Relaxed structures: Ti2GaN

The outermost plane of Ti on both faces of a (11-20) film of Ti2GaN was replaced by Fe, Zr or Hf. The film has 24 atoms in its cell. They relaxed, at the in-plane lattice that an earlier step gave it.

A (11-20) film of Ti2GaN, about 9 Å thick (on the ordered crystal's own axes), relaxed in PBEsol:
24
Lattice="6.875 0.0007 0 -1.2793 4.9738 0 0 0 20.4133" pbc="T T F"
Ti 1.991 1.217 6.547
Ti -0.617 2.592 6.559
N 0.034 4.4 6.571
Ga 4.549 0.451 6.784
Ga 3.891 2.864 7.815
N 0.685 1.923 7.933
Ti 6.872 0.002 7.985
Ti 1.378 3.859 7.983
Ti 2.015 1.37 9.43
Ti -0.624 2.477 9.43
N 0.032 4.403 9.481
Ga 4.572 0.259 9.577
Ga 3.932 2.746 10.836
N 0.672 1.916 10.932
Ti 1.375 3.857 10.983
Ti -1.263 4.964 10.983
Ti 2.018 1.372 12.43
Ti 6.232 2.489 12.428
N 0.046 4.41 12.481
Ga 4.531 0.377 12.598
Ga 3.91 2.938 13.629
N 0.674 1.913 13.842
Ti 0.023 0.105 13.854
Ti 1.352 3.704 13.867

A (11-20) film of Ti2GaN, about 9 Å thick (on the ordered crystal's own axes), with Fe for the outermost Ti, spin-polarized, relaxed in PBEsol:
24
Lattice="6.875 0.0007 0 -1.2793 4.9738 0 0 0 20.3209" pbc="T T F"
N 0.048 4.366 6.604
Ga 4.522 0.637 6.789
Fe 2.114 1.119 6.907
Fe 6.181 2.632 6.889
Ga 3.863 2.929 7.604
Ti 0.007 0.015 7.88
N 0.713 1.897 7.932
Ti 1.369 3.818 7.91
Ti 2.039 1.312 9.41
Ti 6.22 2.458 9.388
N 0.019 4.377 9.428
Ga 4.56 0.257 9.591
Ga 3.92 2.744 10.73
N 0.659 1.891 10.893
Ti 1.4 3.799 10.91
Ti 5.581 4.945 10.933
Ti 2.009 1.331 12.411
Ti -0.633 2.502 12.441
N 0.073 4.384 12.389
Ga 4.502 0.442 12.717
Fe 6.821 0.145 13.432
Fe 1.475 3.606 13.414
Ga 3.882 3.124 13.532
N 0.687 1.879 13.717

A (11-20) film of Ti2GaN, about 9 Å thick (on the ordered crystal's own axes), with Zr for the outermost Ti, spin-polarized, relaxed in PBEsol:
24
Lattice="6.875 0.0007 0 -1.2793 4.9738 0 0 0 20.3209" pbc="T T F"
Zr 2.101 1.326 6.329
Zr 6.146 2.555 6.323
N 0.027 4.439 6.506
Ga 4.613 0.173 6.593
Ti 0.015 0.032 7.934
N 0.664 1.95 7.87
Ga 3.911 2.837 7.942
Ti 1.348 3.871 7.93
Ga 4.556 0.297 9.448
Ti 2.005 1.405 9.395
Ti -0.637 2.5 9.4
N 0.028 4.432 9.426
Ti 0.003 0.013 10.921
N 0.668 1.945 10.895
Ga 3.917 2.784 10.873
Ti 1.366 3.892 10.926
Ga 4.55 0.35 12.379
Ti 1.988 1.384 12.391
Ti -0.624 2.519 12.387
N 0.024 4.437 12.451
Ga 3.974 2.66 13.728
N 0.667 1.952 13.815
Zr 6.786 0.068 13.998
Zr 1.462 3.813 13.992

A (11-20) film of Ti2GaN, about 9 Å thick (on the ordered crystal's own axes), with Hf for the outermost Ti, spin-polarized, relaxed in PBEsol:
24
Lattice="6.875 0.0007 0 -1.2793 4.9738 0 0 0 20.3209" pbc="T T F"
Hf 2.076 1.31 6.347
Hf 6.182 2.551 6.335
N 0.02 4.431 6.491
Ga 4.597 0.244 6.633
Ti 0.01 0.017 7.939
N 0.665 1.944 7.859
Ga 3.91 2.846 7.896
Ti 1.358 3.874 7.934
Ti 2.005 1.399 9.389
Ti -0.634 2.493 9.396
N 0.031 4.425 9.43
Ga 4.561 0.283 9.473
Ga 3.921 2.77 10.848
Ti 0.006 0.006 10.925
N 0.67 1.938 10.891
Ti 1.365 3.886 10.932
Ga 4.549 0.359 12.425
Ti 1.997 1.387 12.387
Ti -0.63 2.504 12.382
N 0.025 4.431 12.462
Ga 3.957 2.731 13.688
N 0.66 1.944 13.83
Hf 6.821 0.064 13.986
Hf 1.436 3.797 13.974
